Trigonal LiAsBr4 from first principles

LiAsBr4 was built from LiBiBr4 (R-3m; itself made from PbI2 by substitution) by replacing Bi by As.

How was it computed?
PBE+D3(BJ): plane-wave DFT (VASP), gave the structure
PET-MAD-S 1.6+D3(BJ): machine-learned potential, relaxed for itself
rVV10: plane-wave DFT (Quantum ESPRESSO), relaxed for itself

Computing times, on virtual CPUs of a shared server
Method | k-points | One run
PBE+D3(BJ) (VASP) | 8×8×8 | not given
rVV10 (Quantum ESPRESSO) | 8×8×8 | 4.2 min on 6 CPUs
MS2 (VASP) | 8×8×8 | not given
PET-MAD-S 1.6+D3(BJ) | n/a | under 1 s on 1 CPU
One run is the wall time to compute the 6-atom cell from scratch, at fixed geometry with those k-points, plus any analysis of its bands, orbitals and charges, which differs between methods.

A machine-learned potential finds that this structure, once disturbed, distorts and gains at least 17 meV per atom. The formation energy's elemental references include the Br2 molecule.

What does the calculation predict?
Property | PBE+D3(BJ) | PET-MAD-S 1.6+D3(BJ) | rVV10
Formation energy (eV/atom) | −0.751 | −0.742 | n/a
Volume per atom (Å³) | 24.00 | 23.93 | 25.32
Bulk modulus (GPa) | n/a | 37 | n/a
Highest TO phonon at Γ (cm⁻¹) | 244 | 266 | n/a

It has no band gap in PBE+D3(BJ). Local-orbital vdW-DF-C09 in the program SIESTA disagrees on the formation energy, giving −0.951 eV/atom.

What is known of its stability?
At 0 K, PBE+D3(BJ) finds it unstable, with imaginary vibration at the zone centre (down to 50i cm⁻¹).

Where are the atoms?
The crystal is trigonal (R-3m). Its primitive cell in POSCAR format:
LiAsBr4
1.0
-1.9575 3.3904 0
1.9575 3.3904 0
-1.9575 -1.1301 -10.8469
Li Br As
1 4 1
Direct
0 0 0
0.8814 0.2373 0.3559
0.1186 0.7627 0.6441
0.7118 0.5763 0.8645
0.2882 0.4237 0.1355
0.5 0 0.5

Li has 6 Br at 2.70 Å; As has 6 Br at 2.75 Å.